Computed properties of NbRu4Al3 (Pmmm)

The starting structure is a calculated one from the Alexandria database (agm005984066).

How was it computed?
The geometry is from r2SCAN (our DFT code, 500 eV cutoff) under symmetry constraints. Values from PBEsol (our DFT code) follow a separate relaxation.

Computing times, on virtual CPUs of a shared AMD EPYC server
Method | k-points | One run
r2SCAN (our DFT code) | 12×9×4 | 46 s on 1 CPU
PBEsol (our DFT code) | 12×9×4 | 32 s on 1 CPU
MS1 (VASP) | 12×9×4 | not given
SCAN (VASP) | 12×9×4 | not given
HSE06 (our DFT code) | 10×7×3 | 44 s on 4 CPUs
One run is the wall time to compute the 8-atom cell from scratch, at fixed geometry with those k-points, plus any analysis of its bands, orbitals and charges, which differs between methods.

The resistivity is only the part that phonons cause in a perfect, ordered crystal, by the Boltzmann equation with harmonic phonons and no thermal expansion. In tests, half of 74 compounds measured 1.1 to 2 times r2SCAN's value, or 1.2 to 2.1 times PBEsol's, in part from their defects. A quarter measured more, carbides often several times as much, and a few about a third less than was computed. The mean over directions is the inverse of the mean conductivity, and is near a polycrystal's value.

Where are the atoms?
The crystal is orthorhombic, Pmmm (No. 47), with a = 3.069 Å, b = 4.282 Å, c = 8.488 Å. Its sites are Al 1c (0, 0, 1/2), 2r (0, 1/2, 0.257); Nb 1a (0, 0, 0); Ru 1f (1/2, 1/2, 0), 1h (1/2, 1/2, 1/2), 2s (1/2, 0, 0.251).

What is known of its stability?
At 0 K, r2SCAN finds no imaginary vibration in a supercell of 192 atoms, though the machine-learned potential SevenNet-0 finds a vibration that is very soft or unstable.

What does the calculation predict?
Method | Formation energy (eV/atom) | Volume per atom (Å³) | Resistivity from phonons at 300 K (mean over directions), in μΩ cm | Bulk modulus (GPa)
r2SCAN | −0.702 | 13.94 | 12.7 | n/a
PBEsol | −0.609 | 13.80 | 13.0 | 229

It has no band gap in r2SCAN, and the states at the Fermi level are mainly Ru d. It has none in HSE06 either.